Relaxed structures from a DFT study of Cl on O's site in Nb2O5 (C2/c)

They can include metastable forms and reference structures, such as a clean host or a free molecule. Learned potentials proposed many of the starting structures, and made any amorphous part.

A periodic cell (ClNb20O49, charge +1), relaxed in r2SCAN:
70
Lattice="6.3972 -7.3394 0.0298 -7.8231 -2.4465 5.3619 -4.9713 -7.3394 -5.4214" pbc="T T T"
Nb -0.97 -13.348 -4.068
Cl -5.332 -7.34 -4.08
Nb -3.29 -6.01 -4.055
Nb -3.631 -10.948 -4.027
O -1.777 -15.006 -3.39
O -1.736 -10.145 -3.394
O 2.093 -12.014 -2.888
O -4.25 -9.54 -2.803
O -7.087 -10.011 -2.588
O -0.706 -12.509 -2.496
O -0.701 -7.613 -2.513
O -3.21 -11.871 -2.03
O 3.153 -9.457 -2.028
O -3.185 -6.977 -1.988
Nb -4.243 -13.392 -1.402
O -6.04 -12.69 -1.367
Nb 2.15 -10.991 -1.356
Nb -1.422 -10.895 -1.375
O 0.373 -10.236 -1.366
Nb -7.819 -8.512 -1.389
Nb 2.122 -6.094 -1.417
Nb -4.249 -8.454 -1.292
O -6.037 -7.776 -1.284
Nb -1.392 -6.106 -1.284
O 0.359 -5.327 -1.339
O -2.449 -14.312 -0.706
O -8.862 -11.897 -0.723
O -2.427 -9.399 -0.68
O 3.892 -6.981 -0.704
O -2.466 -4.569 -0.715
O -4.967 -14.969 -0.241
O -4.953 -10.07 -0.218
O 1.414 -7.614 -0.201
O -4.976 -5.179 -0.204
O 1.373 -2.65 -0.143
O -7.818 -9.521 0.13
O -1.467 -2.243 0.096
O -7.782 -14.444 0.175
O -1.389 -11.916 0.166
O -1.385 -7.061 0.255
O -10.31 -10.117 0.621
O -3.937 -12.613 0.656
O -3.921 -7.704 0.692
O 2.364 -5.216 0.695
O -3.963 -2.82 0.656
O -6.762 -11.809 1.294
Nb -4.975 -11.08 1.292
Nb -8.524 -11.048 1.31
O -0.351 -9.352 1.338
Nb 1.419 -8.601 1.332
O -6.727 -6.897 1.336
Nb -8.453 -6.067 1.262
Nb -4.953 -6.138 1.345
Nb -2.173 -3.712 1.334
Nb -2.13 -8.62 1.389
O -0.384 -4.44 1.354
O -3.192 -10.155 1.987
O -9.474 -7.68 1.966
O -3.16 -5.261 2.02
O -5.731 -9.527 2.427
O 0.696 -7.063 2.505
O -5.678 -4.631 2.504
O -8.529 -5.149 2.818
O -2.128 -7.629 2.912
O -4.648 -6.995 3.382
O -4.655 -2.081 3.354
O -1.086 -10.253 3.949
Nb -2.886 -10.956 4.01
Nb -5.689 -3.595 4.013
Nb -2.847 -6.08 4.064

A periodic cell (ClNb20O49, charge +1), relaxed in r2SCAN:
70
Lattice="6.3972 -7.3394 0.0298 -7.8231 -2.4465 5.3619 -4.9713 -7.3394 -5.4214" pbc="T T T"
Nb -3.553 -11.072 -4.07
Nb -3.523 -6.135 -4.088
Nb -0.708 -13.504 -4.037
O -5.305 -6.862 -4.049
O -1.745 -15.055 -3.415
O -1.741 -10.134 -3.406
O 2.204 -11.846 -2.95
O -4.249 -9.506 -2.924
O -7.152 -10.093 -2.587
O -0.734 -12.488 -2.53
O -0.7 -7.587 -2.514
O -3.223 -11.855 -2.031
O 3.209 -9.306 -2.026
O -3.218 -6.957 -2.049
Nb 2.199 -10.809 -1.452
Nb -4.203 -13.423 -1.39
Nb -1.425 -10.93 -1.367
O 0.364 -10.201 -1.397
Nb -7.826 -8.543 -1.394
Nb -4.23 -8.51 -1.41
O -6.046 -7.868 -1.438
Nb -1.439 -6.049 -1.363
O -5.99 -12.655 -1.338
O 0.357 -5.34 -1.304
Nb 2.081 -6.203 -1.246
O -2.427 -14.31 -0.713
O -8.824 -11.88 -0.728
O -2.439 -9.39 -0.712
O 3.964 -6.969 -0.652
O -2.498 -4.506 -0.74
Cl -5.258 -5.445 -0.487
O -4.956 -10.055 -0.263
O -4.95 -14.96 -0.244
O 1.403 -7.705 -0.19
O 1.431 -2.74 -0.182
O -7.81 -9.521 0.14
O -7.784 -14.393 0.187
O -1.457 -11.921 0.177
O -1.459 -7.034 0.179
O -1.439 -2.174 0.169
O -10.323 -10.135 0.639
O -3.988 -2.862 0.63
O -3.946 -12.577 0.678
O -3.976 -7.755 0.717
O 2.446 -5.277 0.722
O -6.725 -11.736 1.343
Nb -8.529 -11.043 1.331
Nb -4.943 -10.999 1.283
Nb -8.556 -6.112 1.313
O -0.373 -4.443 1.337
Nb -2.176 -3.758 1.32
O -0.348 -9.354 1.354
Nb 1.435 -8.668 1.404
Nb -2.119 -8.585 1.35
O -6.764 -6.921 1.392
Nb -4.973 -6.402 1.668
O -3.139 -10.117 1.984
O -9.543 -7.675 1.958
O -3.199 -5.292 1.999
O -5.666 -9.455 2.475
O 0.709 -7.063 2.495
O -5.688 -4.643 2.496
O -2.134 -7.591 2.886
O -8.527 -5.14 2.851
O -4.661 -2.103 3.347
O -4.66 -7.014 3.501
Nb -5.659 -3.662 4.038
Nb -2.795 -10.931 4.065
O -1.023 -10.207 4.07
Nb -2.767 -6.056 4.092

A periodic cell (ClNb20O49, charge -1), relaxed in r2SCAN:
70
Lattice="6.3972 -7.3394 0.0298 -7.8231 -2.4465 5.3619 -4.9713 -7.3394 -5.4214" pbc="T T T"
Nb -0.7 -13.501 -4.069
Nb -3.571 -11.075 -4.083
Nb -3.525 -6.134 -4.084
O -5.317 -6.882 -4.036
O -1.741 -15.049 -3.426
O -1.753 -10.134 -3.424
O 2.149 -11.866 -2.944
O -4.271 -9.505 -2.948
O -7.162 -10.091 -2.587
O -0.757 -12.488 -2.544
O -0.698 -7.584 -2.528
O -3.246 -11.85 -2.041
O 3.207 -9.345 -2.035
O -3.246 -6.973 -2.044
Nb -4.21 -13.422 -1.376
O -5.981 -12.654 -1.362
Nb -1.443 -10.936 -1.389
Nb 2.171 -10.83 -1.44
O 0.347 -10.196 -1.402
Nb -7.834 -8.557 -1.415
Nb -4.244 -8.53 -1.413
O -6.063 -7.872 -1.433
Nb -1.44 -6.038 -1.399
Nb 2.083 -6.129 -1.293
O 0.339 -5.31 -1.274
O -2.442 -14.323 -0.721
O -8.826 -11.87 -0.731
O -2.454 -9.386 -0.73
O 3.96 -6.965 -0.654
O -2.505 -4.509 -0.748
Cl -5.262 -5.434 -0.435
O -4.972 -14.974 -0.25
O -4.968 -10.066 -0.286
O 1.409 -7.67 -0.212
O 1.418 -2.741 -0.195
O -7.825 -9.515 0.137
O -7.771 -14.386 0.187
O -1.484 -11.91 0.162
O -1.478 -7.038 0.155
O -1.452 -2.177 0.163
O -10.334 -10.147 0.626
O -3.995 -2.85 0.629
O -3.984 -12.583 0.664
O -3.985 -7.765 0.716
O 2.427 -5.276 0.726
O -6.743 -11.748 1.306
Nb -8.53 -11.049 1.313
Nb -4.951 -10.979 1.29
O -0.354 -9.336 1.328
Nb -2.115 -8.571 1.33
Nb -8.559 -6.107 1.297
O -0.39 -4.444 1.329
Nb -2.198 -3.772 1.308
Nb 1.435 -8.626 1.364
O -6.835 -6.935 1.405
Nb -5.001 -6.454 1.718
O -3.144 -10.115 1.975
O -9.606 -7.695 1.965
O -3.188 -5.287 2.004
O -5.662 -9.493 2.453
O 0.712 -7.057 2.495
O -5.694 -4.675 2.516
O -8.525 -5.122 2.838
O -2.113 -7.582 2.875
O -4.673 -2.103 3.337
O -4.584 -7.014 3.581
Nb -2.827 -10.941 4.049
Nb -5.679 -3.644 4.029
O -1.035 -10.218 4.056
Nb -2.777 -6.044 4.075

A periodic cell (ClNb20O49, atomic moments summing to 0.9 μB), relaxed in r2SCAN:
70
Lattice="6.3972 -7.3394 0.0298 -7.8231 -2.4465 5.3619 -4.9713 -7.3394 -5.4214" pbc="T T T"
Nb -0.703 -13.508 -4.051
Nb -3.557 -11.073 -4.073
Nb -3.515 -6.134 -4.085
O -5.307 -6.865 -4.036
O -1.735 -15.056 -3.414
O -1.743 -10.133 -3.409
O 2.179 -11.854 -2.948
O -4.255 -9.505 -2.934
O -7.15 -10.093 -2.579
O -0.749 -12.487 -2.54
O -0.693 -7.587 -2.514
O -3.232 -11.851 -2.034
O 3.209 -9.324 -2.026
O -3.226 -6.968 -2.045
Nb -4.203 -13.42 -1.382
O -5.982 -12.656 -1.351
Nb -1.429 -10.933 -1.372
Nb 2.19 -10.82 -1.445
O 0.36 -10.194 -1.398
Nb -7.83 -8.552 -1.396
Nb -4.232 -8.519 -1.408
O -6.052 -7.879 -1.433
Nb -1.434 -6.044 -1.378
Nb 2.094 -6.152 -1.282
O 0.35 -5.328 -1.287
O -2.431 -14.314 -0.713
O -8.819 -11.873 -0.723
O -2.438 -9.387 -0.719
O 3.971 -6.965 -0.652
O -2.498 -4.508 -0.74
Cl -5.259 -5.435 -0.471
O -4.955 -10.064 -0.272
O -4.956 -14.968 -0.247
O 1.422 -7.676 -0.194
O 1.432 -2.74 -0.185
O -7.814 -9.515 0.147
O -7.769 -14.387 0.199
O -1.475 -11.91 0.173
O -1.46 -7.035 0.169
O -1.445 -2.176 0.17
O -10.323 -10.141 0.637
O -3.986 -2.855 0.635
O -3.967 -12.583 0.675
O -3.962 -7.764 0.716
O 2.442 -5.275 0.726
O -6.729 -11.738 1.324
Nb -8.526 -11.047 1.327
Nb -4.939 -10.994 1.285
O -0.344 -9.344 1.344
Nb -2.112 -8.579 1.345
Nb -8.548 -6.115 1.311
O -0.375 -4.442 1.335
Nb -2.184 -3.767 1.324
Nb 1.441 -8.644 1.381
O -6.81 -6.931 1.413
Nb -4.982 -6.422 1.681
O -3.135 -10.117 1.982
O -9.574 -7.692 1.966
O -3.173 -5.289 2.016
O -5.658 -9.479 2.47
O 0.719 -7.06 2.498
O -5.686 -4.655 2.508
O -8.522 -5.127 2.849
O -2.115 -7.59 2.886
O -4.661 -2.1 3.344
O -4.605 -7.012 3.545
Nb -5.662 -3.656 4.033
Nb -2.802 -10.936 4.06
O -1.022 -10.213 4.071
Nb -2.768 -6.055 4.095

A periodic cell (ClNb20O49, charge +1), relaxed in r2SCAN:
70
Lattice="6.3972 -7.3394 0.0298 -7.8231 -2.4465 5.3619 -4.9713 -7.3394 -5.4214" pbc="T T T"
Nb -3.529 -11.052 -4.109
O -5.297 -6.823 -4.131
Nb -0.702 -13.483 -4.038
O -1.72 -15.026 -3.412
O -1.77 -10.076 -3.381
O 2.167 -11.845 -2.955
O -4.339 -9.608 -2.894
O -0.673 -12.473 -2.516
O -7.099 -10.066 -2.54
O -0.71 -7.524 -2.498
O -3.19 -11.851 -2.051
O 3.172 -9.429 -1.918
Cl -3.444 -6.905 -1.883
Nb -4.243 -13.367 -1.46
O -6.03 -12.647 -1.437
Nb -1.403 -10.953 -1.355
Nb -7.866 -8.51 -1.399
Nb 2.256 -6.105 -1.356
Nb 2.131 -11.032 -1.307
O 0.378 -10.221 -1.312
O -6.066 -7.846 -1.339
Nb -1.221 -5.971 -1.273
O 0.511 -5.227 -1.294
Nb -4.488 -8.965 -1.197
O -2.475 -14.303 -0.714
O -8.839 -11.849 -0.727
O -2.52 -9.466 -0.679
O 3.994 -6.971 -0.677
O -2.391 -4.496 -0.72
O -5.033 -14.93 -0.408
O 1.441 -7.614 -0.216
O -4.951 -5.201 -0.218
O 1.439 -2.691 -0.189
O -5.158 -10.35 -0.149
O -7.802 -14.376 0.135
O -7.845 -9.5 0.143
O -1.43 -11.956 0.166
O -1.392 -7.043 0.185
O -1.386 -2.149 0.197
O -10.355 -10.075 0.628
O -3.972 -12.647 0.681
O -4.013 -7.797 0.702
O 2.502 -5.238 0.703
O -3.927 -2.807 0.667
Nb -11.372 -8.484 1.122
Nb -8.581 -10.981 1.337
O -0.359 -9.322 1.32
Nb -2.167 -8.625 1.343
Nb 1.424 -8.605 1.317
O -6.748 -6.896 1.311
Nb -8.529 -6.164 1.3
Nb -4.958 -6.208 1.334
O -0.344 -4.45 1.3
Nb -2.132 -3.707 1.346
O -6.815 -11.811 1.409
Nb -5.01 -11.253 1.529
O -3.175 -10.177 2.001
O -9.558 -7.693 1.964
O -3.162 -5.255 1.964
O 0.737 -7.02 2.44
O -5.681 -9.522 2.471
O -5.688 -4.634 2.468
O -8.53 -5.17 2.837
O -2.141 -7.609 2.85
O -4.62 -6.968 3.345
O -4.658 -2.073 3.328
Nb -2.776 -10.97 4.049
O -1.026 -10.215 4.039
Nb -2.833 -6.05 4.032
Nb -5.641 -3.64 3.986

A periodic cell (ClNb20O49, atomic moments summing to 0.9 μB), relaxed in r2SCAN:
70
Lattice="6.3972 -7.3394 0.0298 -7.8231 -2.4465 5.3619 -4.9713 -7.3394 -5.4214" pbc="T T T"
Nb -3.527 -11.037 -4.097
O -5.303 -6.819 -4.142
Nb -0.699 -13.484 -4.044
O -1.719 -15.028 -3.417
O -1.785 -10.094 -3.376
O 2.171 -11.858 -2.965
O -4.346 -9.612 -2.896
O -0.669 -12.478 -2.511
O -7.107 -10.069 -2.543
O -0.703 -7.51 -2.498
O -3.197 -11.853 -2.044
O 3.202 -9.424 -1.884
Cl -3.438 -6.919 -1.898
Nb -4.245 -13.367 -1.453
O -6.035 -12.651 -1.44
Nb -1.391 -10.947 -1.371
Nb -7.863 -8.507 -1.404
Nb 2.134 -11.018 -1.32
O 0.379 -10.207 -1.302
O -6.063 -7.864 -1.312
Nb 2.253 -6.105 -1.348
Nb -1.216 -5.977 -1.28
O 0.514 -5.23 -1.298
Nb -4.486 -8.991 -1.182
O -2.473 -14.295 -0.718
O -8.846 -11.851 -0.732
O -2.513 -9.467 -0.679
O 4 -6.962 -0.674
O -2.39 -4.495 -0.72
O -5.036 -14.938 -0.422
O 1.447 -7.614 -0.211
O -4.951 -5.192 -0.223
O 1.439 -2.696 -0.198
O -5.151 -10.354 -0.148
O -7.804 -14.367 0.141
O -7.856 -9.49 0.14
O -1.431 -11.952 0.161
O -1.4 -7.047 0.183
O -1.378 -2.145 0.206
O -10.376 -10.076 0.622
O -3.967 -12.656 0.676
O -4.009 -7.795 0.706
O 2.501 -5.241 0.702
O -3.928 -2.808 0.673
Nb -11.369 -8.47 1.122
Nb -8.586 -10.976 1.325
O -0.358 -9.318 1.32
Nb -2.173 -8.632 1.345
Nb 1.422 -8.607 1.324
O -6.748 -6.888 1.309
Nb -8.526 -6.152 1.291
Nb -4.956 -6.197 1.328
O -0.348 -4.452 1.305
Nb -2.129 -3.711 1.34
O -6.843 -11.808 1.404
Nb -5.026 -11.276 1.554
O -3.162 -10.174 2.008
O -9.555 -7.686 1.955
O -3.16 -5.258 1.966
O 0.741 -7.017 2.438
O -5.678 -9.53 2.486
O -5.683 -4.626 2.457
O -8.52 -5.168 2.839
O -2.14 -7.608 2.855
O -4.619 -6.968 3.342
O -4.663 -2.074 3.327
O -1.025 -10.216 4.025
Nb -2.835 -6.053 4.03
Nb -5.649 -3.64 3.988
Nb -2.781 -10.971 4.052

A periodic cell (ClNb48O119, charge +1), relaxed in r2SCAN:
168
Lattice="-12.7944 0 -0.0595 -3.5454 7.3394 -10.813 -3.5454 -7.3394 -10.813" pbc="T T T"
O -17.435 -0.346 -20.981
O -7.435 0.475 -20.241
O -10.264 -0.387 -19.64
O -12.776 0.278 -19.141
O -15.63 -0.274 -18.76
O -11.765 -2.097 -18.262
O -18.149 0.353 -18.294
Nb -9.984 -1.212 -17.583
Nb -6.367 -1.209 -17.575
O -8.184 -0.568 -17.619
Nb -12.791 1.236 -17.593
Nb -16.364 1.263 -17.608
O -14.573 1.976 -17.595
O -17.416 2.828 -16.998
O -17.359 -2.079 -16.938
O -10.971 0.36 -16.93
Cl -7.37 1.897 -16.675
O -13.496 -0.301 -16.45
O -7.081 -2.751 -16.408
O -16.381 0.287 -16.063
O -9.949 -2.184 -16.041
O -10.001 2.745 -16.047
O -12.462 -2.818 -15.555
O -6.101 -0.426 -15.464
O -12.499 2.078 -15.545
O -8.866 -4.442 -14.86
Nb -10.652 -3.725 -14.881
Nb -7.074 -3.724 -14.868
O -15.26 -1.998 -14.886
Nb -17.036 -1.282 -14.895
Nb -13.466 -1.278 -14.904
Nb -10.697 1.212 -14.889
O -15.303 2.923 -14.935
Nb -17.109 3.598 -14.941
Nb -13.512 3.647 -14.917
O -8.901 0.409 -14.8
Nb -7.105 0.929 -14.512
O -5.271 -2.822 -14.191
O -11.685 -0.362 -14.236
O -5.319 2.048 -14.19
O -11.687 4.54 -14.247
O -14.2 -4.611 -13.753
O -14.196 0.301 -13.772
O -7.79 -2.179 -13.681
O -7.817 2.693 -13.723
O -14.212 5.18 -13.747
O -17.047 -5.19 -13.374
O -17.066 -0.272 -13.363
O -17.081 4.602 -13.42
O -10.654 -2.729 -13.349
O -10.672 2.172 -13.348
O -13.173 -2.08 -12.86
O -13.167 2.838 -12.875
O -6.787 5.241 -12.857
O -6.775 -4.545 -12.819
O -6.791 0.312 -12.702
Nb -11.377 -6.074 -12.185
Nb -7.808 -6.088 -12.192
O -9.59 -5.354 -12.187
Nb -4.958 -3.654 -12.151
Nb -14.192 -3.633 -12.216
O -15.979 -2.906 -12.206
Nb -11.367 -1.187 -12.192
Nb -14.144 1.275 -12.236
O -15.937 2.028 -12.19
Nb -11.372 3.745 -12.196
Nb -7.797 3.701 -12.193
O -9.575 4.441 -12.205
Nb -4.983 6.147 -12.18
Nb -14.208 6.167 -12.21
Nb -7.856 -1.353 -12.054
O -9.577 -0.478 -12.144
Nb -4.888 1.277 -12.108
O -12.384 0.373 -11.552
O -12.394 -4.526 -11.535
O -5.983 -2.116 -11.467
O -5.985 2.79 -11.527
O -12.397 5.271 -11.54
O -14.911 -5.175 -11.064
O -14.921 -0.263 -11.108
O -8.563 -2.817 -10.992
O -8.503 2.155 -11.029
O -14.912 4.625 -11.046
O -8.526 7.049 -11.03
O -11.36 -2.169 -10.655
O -11.356 2.745 -10.668
O -11.368 -7.053 -10.649
O -4.965 -4.64 -10.622
O -4.934 0.278 -10.586
O -4.972 5.163 -10.644
O -13.879 -2.784 -10.172
O -13.87 2.092 -10.171
O -7.494 4.517 -10.155
O -7.507 -5.279 -10.131
O -7.481 -0.396 -10.102
Nb -14.887 -1.209 -9.56
Nb -5.692 -6.187 -9.471
Nb -14.901 -6.138 -9.514
O -10.316 -4.456 -9.461
Nb -12.102 -3.692 -9.49
O -10.284 0.46 -9.488
Nb -12.058 1.209 -9.497
Nb -8.494 1.175 -9.491
O -3.894 2.903 -9.471
Nb -14.899 3.619 -9.526
Nb -5.686 3.62 -9.474
O -10.308 5.352 -9.493
Nb -12.091 6.085 -9.487
Nb -8.516 6.059 -9.499
Nb -8.532 -3.793 -9.402
O -3.863 -1.972 -9.44
Nb -5.666 -1.277 -9.439
O -13.081 -0.335 -8.866
O -13.1 -5.248 -8.84
O -6.717 -2.814 -8.805
O -6.699 2.066 -8.823
O -13.106 4.54 -8.841
O -2.775 -4.506 -8.36
O -9.236 -2.164 -8.332
O -2.819 0.328 -8.332
O -9.225 2.717 -8.332
O -2.828 5.158 -8.292
O -5.74 -5.163 -7.963
O -12.09 -2.701 -7.96
O -12.063 2.178 -7.953
O -5.667 -0.288 -7.91
O -5.712 4.575 -7.935
O -14.57 -1.96 -7.511
O -14.59 2.818 -7.469
O -8.228 -4.526 -7.43
O -8.187 0.366 -7.441
Nb -2.766 -3.462 -6.86
Nb -6.394 -3.604 -6.779
O -4.612 -2.867 -6.807
Nb -9.2 -1.175 -6.801
Nb -12.744 -1.133 -6.788
O -10.976 -0.412 -6.782
Nb -6.39 1.27 -6.766
Nb -2.819 1.275 -6.773
O -4.605 1.995 -6.761
Nb -12.793 3.713 -6.791
Nb -9.232 3.69 -6.792
O -11.008 4.437 -6.789
O -13.806 0.386 -6.158
O -7.418 -2.072 -6.134
O -7.421 2.805 -6.117
O -9.947 -2.714 -5.639
O -3.534 -0.288 -5.625
O -9.946 2.16 -5.628
O -12.822 -2.163 -5.289
O -12.787 2.729 -5.257
O -6.39 0.286 -5.23
O -2.557 -2.838 -4.768
O -8.907 -0.36 -4.743
O -2.516 2.075 -4.709
O -5.329 -1.991 -4.089
Nb -7.116 -1.254 -4.066
Nb -3.55 -1.263 -4.083
O -11.723 0.446 -4.103
Nb -13.507 1.175 -4.104
Nb -9.937 1.175 -4.093
O -1.744 -0.371 -3.413
O -8.137 2.076 -3.421
O -4.266 0.278 -2.922
O -7.106 -0.286 -2.526
O -9.633 0.364 -2.048
O -12.452 -0.458 -1.411
O -2.458 0.348 -0.702

A periodic cell (ClNb20O49, charge +1), relaxed in HSE06:
70
Lattice="6.3972 -7.3394 0.0298 -7.8231 -2.4465 5.3619 -4.9713 -7.3394 -5.4214" pbc="T T T"
Nb -0.72 -13.493 -4.052
Nb -3.541 -11.06 -4.056
Nb -3.51 -6.127 -4.075
O -5.306 -6.754 -4.05
O -1.735 -15.027 -3.408
O -1.732 -10.105 -3.398
O 2.233 -11.849 -2.898
O -4.214 -9.518 -2.854
O -7.184 -10.085 -2.658
O -0.768 -12.472 -2.6
O -0.742 -7.574 -2.579
O -3.228 -6.989 -2.053
O -3.228 -11.88 -2.039
O 3.198 -9.34 -2.032
Nb -4.179 -13.429 -1.374
Nb -1.43 -10.937 -1.38
Nb 2.201 -10.824 -1.444
O 0.363 -10.279 -1.406
Nb -7.834 -8.551 -1.411
Nb -4.22 -8.523 -1.391
O -6.046 -7.969 -1.426
Nb -1.465 -6.066 -1.373
O -5.986 -12.76 -1.347
O 0.346 -5.46 -1.3
Nb 2.089 -6.209 -1.228
O -2.417 -14.337 -0.706
O -8.814 -11.905 -0.725
O -2.435 -9.42 -0.703
O -2.49 -4.529 -0.739
O 3.966 -6.996 -0.645
Cl -5.244 -5.44 -0.464
O -4.91 -14.945 -0.175
O -4.919 -10.04 -0.186
O 1.447 -7.678 -0.123
O 1.472 -2.722 -0.115
O -7.822 -14.404 0.111
O -1.485 -11.938 0.108
O -7.85 -9.53 0.072
O -1.503 -7.051 0.117
O -1.476 -2.186 0.098
O -10.329 -10.111 0.634
O -3.99 -2.83 0.626
O -3.941 -12.548 0.675
O -3.984 -7.729 0.745
O 2.439 -5.246 0.71
O -6.727 -11.633 1.332
Nb -8.543 -11.032 1.316
Nb -4.931 -10.997 1.303
Nb -2.132 -8.581 1.343
Nb -8.566 -6.107 1.302
O -0.373 -4.337 1.333
Nb -2.191 -3.753 1.302
O -0.34 -9.241 1.361
Nb 1.453 -8.658 1.414
O -6.75 -6.833 1.427
Nb -4.963 -6.396 1.688
O -3.133 -10.09 1.99
O -9.538 -7.646 1.962
O -3.202 -5.273 1.994
O -5.64 -9.476 2.554
O 0.758 -7.077 2.568
O -5.65 -4.665 2.575
O -2.165 -7.579 2.824
O -8.562 -5.127 2.782
O -4.663 -2.127 3.339
O -4.672 -7.034 3.461
Nb -2.815 -10.94 4.049
O -1.027 -10.322 4.07
Nb -2.771 -6.06 4.074
Nb -5.642 -3.664 4.054

A periodic cell (ClNb20O49, net moment 1 μB), relaxed in HSE06:
70
Lattice="6.3972 -7.3394 0.0298 -7.8231 -2.4465 5.3619 -4.9713 -7.3394 -5.4214" pbc="T T T"
Nb -0.717 -13.493 -4.065
Nb -3.54 -11.058 -4.056
Nb -3.501 -6.121 -4.069
O -5.307 -6.752 -4.035
O -1.727 -15.023 -3.406
O -1.73 -10.102 -3.4
O 2.22 -11.846 -2.898
O -4.211 -9.515 -2.85
O -0.78 -12.469 -2.608
O -7.177 -10.069 -2.647
O -0.734 -7.577 -2.575
O -3.235 -11.877 -2.04
O 3.186 -9.347 -2.029
O -3.228 -6.994 -2.047
Nb -4.192 -13.42 -1.366
O -5.99 -12.771 -1.355
Nb -1.434 -10.941 -1.38
Nb 2.196 -10.834 -1.435
O 0.362 -10.275 -1.406
Nb -7.841 -8.55 -1.409
Nb -4.218 -8.521 -1.382
O -6.048 -7.978 -1.419
Nb -1.456 -6.062 -1.378
Nb 2.118 -6.142 -1.28
O 0.346 -5.447 -1.307
O -2.422 -14.332 -0.702
O -8.813 -11.896 -0.715
O -2.429 -9.42 -0.72
O -2.501 -4.54 -0.729
O 3.977 -6.994 -0.646
Cl -5.292 -5.472 -0.502
O -4.914 -14.954 -0.178
O -4.916 -10.042 -0.188
O 1.472 -7.642 -0.12
O 1.474 -2.718 -0.113
O -7.803 -14.395 0.129
O -1.506 -11.924 0.111
O -7.857 -9.522 0.08
O -1.48 -7.051 0.11
O -1.474 -2.183 0.093
O -10.33 -10.112 0.642
O -3.99 -2.829 0.631
O -3.975 -12.55 0.663
O -3.934 -7.735 0.717
O 2.438 -5.239 0.717
O -6.734 -11.636 1.318
Nb -8.543 -11.032 1.316
Nb -4.93 -11.008 1.3
O -0.331 -9.234 1.341
Nb -2.13 -8.579 1.341
Nb -8.54 -6.128 1.306
O -0.366 -4.332 1.329
Nb -2.191 -3.749 1.316
Nb 1.458 -8.627 1.386
O -6.832 -6.833 1.448
Nb -4.947 -6.38 1.639
O -3.132 -10.092 1.982
O -9.567 -7.667 1.975
O -3.138 -5.253 2.022
O -5.631 -9.49 2.545
O 0.765 -7.076 2.574
O -5.641 -4.669 2.589
O -2.145 -7.586 2.824
O -8.573 -5.11 2.782
O -4.659 -2.123 3.343
O -4.612 -7.052 3.523
Nb -2.816 -10.949 4.038
O -1.027 -10.315 4.07
Nb -2.798 -6.065 4.076
Nb -5.644 -3.653 4.051

A periodic cell (ClNb20O49, charge -1), relaxed in HSE06:
70
Lattice="6.3972 -7.3394 0.0298 -7.8231 -2.4465 5.3619 -4.9713 -7.3394 -5.4214" pbc="T T T"
Nb -0.714 -13.472 -4.095
Nb -3.558 -11.06 -4.064
Nb -3.51 -6.133 -4.071
O -5.326 -6.766 -4.04
O -1.734 -15.008 -3.428
O -1.744 -10.102 -3.407
O 2.176 -11.867 -2.887
O -4.235 -9.519 -2.857
O -7.193 -10.061 -2.661
O -0.785 -12.467 -2.616
O -0.742 -7.573 -2.599
O -3.245 -11.875 -2.052
O -3.26 -7.009 -2.051
O 3.183 -9.384 -2.031
Nb -4.193 -13.424 -1.365
O -5.975 -12.767 -1.361
Nb -1.452 -10.947 -1.393
Nb 2.173 -10.855 -1.426
O 0.346 -10.278 -1.407
Nb -7.852 -8.557 -1.436
Nb -4.235 -8.533 -1.38
O -6.066 -7.972 -1.422
Nb -1.461 -6.051 -1.404
Nb 2.118 -6.089 -1.331
O 0.305 -5.428 -1.312
O -2.436 -14.344 -0.716
O -8.822 -11.888 -0.717
O -2.446 -9.424 -0.729
O 3.987 -6.994 -0.659
O -2.513 -4.54 -0.73
Cl -5.283 -5.467 -0.412
O -4.927 -14.966 -0.18
O -4.933 -10.052 -0.206
O 1.44 -7.622 -0.162
O 1.456 -2.716 -0.115
O -7.793 -14.379 0.136
O -1.513 -11.926 0.098
O -7.872 -9.525 0.06
O -1.52 -7.058 0.095
O -1.479 -2.19 0.086
O -10.35 -10.123 0.624
O -4 -2.817 0.62
O -3.995 -12.559 0.656
O -3.978 -7.75 0.745
O 2.415 -5.229 0.7
O -6.75 -11.65 1.307
Nb -8.544 -11.045 1.3
Nb -4.937 -10.99 1.31
O -0.336 -9.219 1.323
Nb -2.127 -8.562 1.327
Nb 1.459 -8.589 1.341
Nb -8.569 -6.125 1.291
O -0.386 -4.338 1.324
Nb -2.215 -3.763 1.302
O -6.882 -6.861 1.439
Nb -5.007 -6.469 1.742
O -3.127 -10.096 1.967
O -9.622 -7.686 1.98
O -3.153 -5.245 2.017
O -5.604 -9.543 2.523
O 0.76 -7.069 2.566
O -5.66 -4.716 2.619
O -2.124 -7.568 2.81
O -8.575 -5.105 2.766
O -4.679 -2.128 3.32
O -4.508 -7.061 3.579
Nb -2.843 -10.954 4.029
Nb -5.663 -3.638 4.045
O -1.038 -10.318 4.057
Nb -2.799 -6.044 4.062
